Computed properties of ScSbSe2Te (Cm)

The starting structure is that of Sb2Se2Te (R3m), with 1/2 of the Sb replaced by Sc in one ordered arrangement.

Method
Structure relaxed by HSE06+D3 in the program VASP. Also run on that structure: the hybrid HISS+SOC (our DFT code). Relaxed separately: r2SCAN+D3(BJ) (our DFT code).

Computing times, on virtual CPUs of a shared AMD EPYC server
Method | k-points | One run
HSE06+D3 (VASP) | 3×3×2 | not given
r2SCAN+D3(BJ) (our DFT code) | 6×6×3 | 3.2 min on 6 CPUs
r2SCAN+D3(BJ) (our DFT code, second run) | 6×6×3 | 3.3 min on 4 CPUs
HISS+SOC (our DFT code) | 3×3×2 | 8.2 min on 8 CPUs
One run is the wall time to compute the 15-atom cell from scratch, at fixed geometry with those k-points, plus any analysis of its bands, orbitals and charges, which differs between methods. Semilocal runs correct the energies, forces and stresses of HSE06+D3 (VASP) for a coarse k-mesh, and a single run's time leaves them out.

HSE06+D3 (VASP): In tests on layered crystals, this functional mostly had a layer's own lattice within 1%, but put the layers 2 to 3% too far apart. HISS is a doubly range-separated hybrid on PBE, with exact exchange only at middle range. The HSE06+D3 k-mesh is coarse, which can put its gap about 0.1 eV off.

Structure
data_ScSbSe2Te
_symmetry_space_group_name_H-M 'Cm'
_symmetry_Int_Tables_number 8
_cell_length_a 21.135
_cell_length_b 3.967
_cell_length_c 10.907
_cell_angle_alpha 90
_cell_angle_beta 115.16
_cell_angle_gamma 90
loop_
_atom_site_label
_atom_site_fract_x
_atom_site_fract_y
_atom_site_fract_z
Sc1 0.7363 0 0.8353
Sc2 0.5988 0 0.1665
Sc3 0.0746 0 0.8324
Se1 0.0152 0 0.0165
Se2 0.1521 0 0.6966
Se3 0.323 0 0.9936
Se4 0.4878 0 0.6942
Se5 0.6643 0 0.0017
Se6 0.8141 0 0.6817
Sb1 0.401 0 0.8211
Sb2 0.27 0 0.215
Sb3 0.9352 0 0.2029
Te1 0.5321 0 0.3609
Te2 0.8668 0 0.3839
Te3 0.1869 0 0.3595

Properties
Band gap (eV): HSE06+D3 gives 1.11, r2SCAN+D3(BJ) gives 0.74, HISS+SOC gives 1.26
Formation energy (eV/atom): r2SCAN+D3(BJ) gives −1.030
Volume per atom (Å³): HSE06+D3 gives 27.59, r2SCAN+D3(BJ) gives 27.46
Harmonic-mean electron mass (m_e): r2SCAN+D3(BJ) gives 0.517
Harmonic-mean hole mass (m_e): r2SCAN+D3(BJ) gives 0.39

In HSE06+D3 the gap is direct.